Relaxed structures: TiAl6

One point defect at a time was put into TiAl6: Al vacancy (next to 12 Al); Al vacancy (next to 10 Al and 2 Ti); Ti vacancy. The perfect cell has 56 atoms. Its lattice was held, and the atoms relaxed.

A neutral Al vacancy (next to 12 Al) in TiAl6 (C2/m), 56-atom cell, relaxed in r2SCAN:
55
Lattice="-1.0439 5.6742 8.3634 -1.0439 -5.6742 8.3634 9.5613 -5.6742 -0.1898" pbc="T T T"
Al 2.649 -1.421 1.092
Al 5.248 -4.263 2.227
Al 0.526 0 2.35
Al 7.777 -7.087 3.43
Al 7.777 -4.261 3.43
Al 3.008 -2.824 3.522
Al 3.067 0 3.524
Al 5.546 -2.833 4.628
Al 5.523 -5.674 4.651
Al 0.724 -1.414 4.753
Al 0.724 1.414 4.753
Al 8.033 -8.523 5.848
Al 8.034 -5.674 5.845
Al 8.033 -2.826 5.848
Al 3.265 -4.259 5.91
Al 3.229 -1.404 5.924
Al 3.229 1.404 5.924
Al 5.868 -7.09 7.071
Al 5.868 -4.259 7.071
Al 5.88 -1.406 7.085
Al 1.082 -5.674 7.164
Al 1.084 -2.836 7.168
Al 1.067 0 7.169
Al 1.084 2.836 7.168
Ti 8.514 -7.101 8.184
Ti 8.514 -4.248 8.184
Ti 3.762 0 8.228
Ti 3.736 -5.674 8.268
Ti 3.738 -2.844 8.256
Ti -1.041 -4.261 8.379
Ti -1.041 4.261 8.379
Al 6.374 -8.512 9.363
Al 6.377 -5.674 9.365
Al 6.374 -2.837 9.363
Al 6.397 0 9.382
Al 1.605 -4.253 9.455
Al 1.618 -1.418 9.453
Al 1.618 1.418 9.453
Al 4.203 -7.098 10.63
Al 4.203 -4.251 10.63
Al 4.204 -1.411 10.59
Al -0.577 -2.837 10.716
Al -0.549 0 10.705
Al -0.577 2.837 10.716
Al 6.695 -7.085 11.817
Al 6.695 -4.264 11.817
Al 1.964 -2.851 11.885
Al 1.964 0 11.876
Al 4.502 -2.841 12.991
Al -0.305 -1.423 13.108
Al -0.305 1.423 13.108
Al 7.002 -5.674 14.189
Al 2.221 -1.415 14.273
Al 4.836 -4.268 15.449
Ti 2.694 -2.83 16.619

A neutral Al vacancy (next to 12 Al) in TiAl6 (C2/m), 56-atom cell, relaxed in PBEsol:
55
Lattice="-1.0871 5.665 8.3922 -1.0871 -5.665 8.3922 9.591 -5.665 -0.2362" pbc="T T T"
Al 2.673 -1.417 1.076
Al 5.27 -4.251 2.195
Al 0.544 0 2.335
Al 7.786 -7.081 3.414
Al 7.786 -4.249 3.414
Al 2.999 -2.817 3.527
Al 3.107 0 3.538
Al 5.517 -5.665 4.626
Al 5.536 -2.795 4.607
Al 0.712 -1.41 4.749
Al 0.712 1.41 4.749
Al 8.016 -8.508 5.844
Al 8.018 -5.665 5.84
Al 8.016 -2.822 5.844
Al 3.227 -4.25 5.93
Al 3.208 -1.404 5.948
Al 3.208 1.404 5.948
Al 5.832 -7.082 7.066
Al 5.832 -4.248 7.066
Al 5.835 -1.402 7.082
Al 1.023 -5.665 7.18
Al 1.033 -2.834 7.19
Al 1.021 0 7.189
Al 1.033 2.834 7.19
Ti 8.501 -7.091 8.164
Ti 8.501 -4.24 8.164
Ti 3.73 0 8.244
Ti 3.709 -8.486 8.267
Ti 3.708 -5.665 8.269
Ti 3.709 -2.844 8.267
Ti -1.084 -4.256 8.405
Ti -1.084 4.256 8.405
Al 6.368 -8.497 9.35
Al 6.375 -5.665 9.348
Al 6.368 -2.833 9.35
Al 6.394 0 9.373
Al 1.586 -4.248 9.468
Al 1.596 -1.417 9.465
Al 1.596 1.417 9.465
Al 4.178 -7.078 10.621
Al 4.178 -4.252 10.621
Al 4.183 -1.414 10.587
Al -0.617 -2.834 10.728
Al -0.59 0 10.717
Al -0.617 2.834 10.728
Al 6.652 -7.067 11.83
Al 6.652 -4.263 11.83
Al 1.912 -2.848 11.92
Al 1.913 0 11.91
Al 4.449 -2.87 12.999
Al -0.379 -1.42 13.137
Al -0.379 1.42 13.137
Al 6.905 -5.665 14.215
Al 2.14 -1.415 14.322
Al 4.748 -4.264 15.474

A neutral Al vacancy (next to 10 Al and 2 Ti) in TiAl6 (C2/m), 56-atom cell, relaxed in r2SCAN:
55
Lattice="-1.0439 5.6742 8.3634 -1.0439 -5.6742 8.3634 9.5613 -5.6742 -0.1898" pbc="T T T"
Al 2.653 -1.422 1.105
Al 5.249 -4.259 2.24
Al 0.471 0 2.322
Al 7.769 -7.088 3.426
Al 7.769 -4.261 3.426
Al 2.987 -2.842 3.526
Al 3.017 0 3.524
Al 5.531 -5.674 4.651
Al 5.519 -2.824 4.651
Al 0.742 -1.398 4.744
Al 0.742 1.398 4.744
Al 8.036 -8.513 5.813
Al 8.043 -5.674 5.841
Al 8.036 -2.835 5.813
Al 3.279 -4.251 5.917
Al 3.274 -1.413 5.928
Al 3.274 1.413 5.928
Al 5.871 -7.093 7.073
Al 5.871 -4.255 7.073
Al 5.895 -1.409 7.059
Al 1.129 -5.674 7.185
Al 1.083 -2.82 7.164
Al 1.066 0 7.175
Al 1.083 2.82 7.164
Ti 8.506 -7.106 8.183
Ti 8.506 -4.242 8.183
Ti 3.744 -5.674 8.262
Ti 3.741 -2.836 8.256
Ti 3.717 0 8.272
Ti -1.035 -4.255 8.355
Ti -1.035 4.255 8.355
Al 6.378 -8.508 9.386
Al 6.378 -5.674 9.356
Al 6.378 -2.841 9.386
Al 6.386 0 9.354
Al 1.609 -4.252 9.469
Al 1.6 -1.417 9.46
Al 1.6 1.417 9.46
Al 4.203 -7.105 10.604
Al 4.203 -4.243 10.604
Al 4.205 -1.415 10.603
Al -0.579 -2.848 10.701
Al -0.569 0 10.713
Al -0.579 2.848 10.701
Al 6.731 -7.079 11.819
Al 6.731 -4.27 11.819
Al 1.944 -2.832 11.89
Al 1.951 0 11.886
Al 4.527 -5.674 13.012
Al 4.475 -2.85 13.014
Al -0.331 -1.441 13.131
Al -0.331 1.441 13.131
Al 2.236 -1.423 14.281
Al 4.851 -4.266 15.422
Ti 2.697 -2.838 16.619

A neutral Al vacancy (next to 10 Al and 2 Ti) in TiAl6 (C2/m), 56-atom cell, relaxed in PBEsol:
55
Lattice="-1.0871 5.665 8.3922 -1.0871 -5.665 8.3922 9.591 -5.665 -0.2362" pbc="T T T"
Al 2.676 -1.417 1.086
Al 5.265 -4.253 2.202
Al 0.487 0 2.318
Al 7.775 -7.081 3.414
Al 7.775 -4.249 3.414
Al 2.982 -2.835 3.53
Al 3.026 0 3.531
Al 5.522 -5.665 4.627
Al 5.511 -2.819 4.63
Al 0.72 -1.401 4.746
Al 0.72 1.401 4.746
Al 8.02 -8.529 5.812
Al 8.02 -5.665 5.838
Al 8.02 -2.801 5.812
Al 3.238 -4.246 5.938
Al 3.245 -1.409 5.946
Al 3.245 1.409 5.946
Al 5.832 -7.085 7.07
Al 5.832 -4.245 7.07
Al 5.865 -1.403 7.061
Al 1.053 -5.665 7.196
Al 1.031 -2.82 7.185
Al 1.015 0 7.197
Al 1.031 2.82 7.185
Ti 8.492 -7.103 8.159
Ti 8.492 -4.227 8.159
Ti 3.711 -5.665 8.266
Ti 3.712 -2.829 8.259
Ti 3.691 0 8.275
Ti -1.082 -4.253 8.401
Ti -1.082 4.253 8.401
Al 6.376 -5.665 9.342
Al 6.37 -8.493 9.378
Al 6.37 -2.837 9.378
Al 6.378 0 9.357
Al 1.589 -4.249 9.479
Al 1.581 -1.417 9.467
Al 1.581 1.417 9.467
Al 4.177 -7.092 10.596
Al 4.177 -4.238 10.596
Al 4.178 -1.412 10.594
Al -0.617 -2.841 10.717
Al -0.603 0 10.713
Al -0.617 2.841 10.717
Al 6.693 -7.061 11.83
Al 6.693 -4.269 11.83
Al 1.895 -2.83 11.922
Al 1.902 0 11.915
Al 4.51 -5.665 13.03
Al 4.424 -2.846 13.022
Al -0.403 -1.431 13.157
Al -0.403 1.431 13.157
Al 2.151 -1.419 14.33
Al 4.778 -4.262 15.454
Ti 2.625 -2.836 16.652

A neutral Ti vacancy in TiAl6 (C2/m), 56-atom cell, relaxed in r2SCAN:
{"group": "C2/m", "cell": {"a": 16.857, "b": 11.348, "c": 11.805, "beta": 126.71}, "sites": [["Al", "4i", 0.0747, 0.5, 0.7895], ["Al", "4i", 0.0773, 0, 0.7929], ["Al", "4i", 0.1474, 0, 0.0784], ["Al", "4i", 0.1488, 0.5, 0.079], ["Al", "4i", 0.2139, 0, 0.3586], ["Al", "4i", 0.2156, 0.5, 0.3612], ["Al", "8j", 0.0338, 0.1253, 0.1396], ["Al", "8j", 0.0346, 0.3753, 0.14], ["Al", "8j", 0.0771, 0.2505, 0.7902], ["Al", "8j", 0.1006, 0.1254, 0.4207], ["Al", "8j", 0.1008, 0.3765, 0.4224], ["Al", "8j", 0.1488, 0.2504, 0.079], ["Al", "8j", 0.1724, 0.1242, 0.7076], ["Al", "8j", 0.1759, 0.3716, 0.7077], ["Al", "8j", 0.2134, 0.2529, 0.3589], ["Ti", "2c", 0, 0, 0.5], ["Ti", "4h", 0, 0.2514, 0.5], ["Ti", "8j", 0.2494, 0.3754, 0.9972]]}

A neutral Ti vacancy in TiAl6 (C2/m), 56-atom cell, relaxed in PBEsol:
{"group": "C2/m", "cell": {"a": 16.925, "b": 11.33, "c": 11.783, "beta": 126.42}, "sites": [["Al", "4i", 0.0773, 0.5, 0.7948], ["Al", "4i", 0.0784, 0, 0.7945], ["Al", "4i", 0.1496, 0, 0.0803], ["Al", "4i", 0.1504, 0.5, 0.0804], ["Al", "4i", 0.2136, 0.5, 0.3609], ["Al", "4i", 0.2151, 0, 0.3597], ["Al", "8j", 0.0343, 0.1252, 0.1394], ["Al", "8j", 0.0347, 0.3752, 0.1394], ["Al", "8j", 0.0785, 0.2502, 0.7923], ["Al", "8j", 0.0965, 0.3769, 0.42], ["Al", "8j", 0.1, 0.125, 0.4197], ["Al", "8j", 0.1506, 0.2503, 0.0804], ["Al", "8j", 0.1718, 0.1238, 0.706], ["Al", "8j", 0.1732, 0.3715, 0.7048], ["Al", "8j", 0.2128, 0.253, 0.3592], ["Ti", "2c", 0, 0, 0.5], ["Ti", "4h", 0, 0.2472, 0.5], ["Ti", "8j", 0.2497, 0.3754, 0.9977]]}
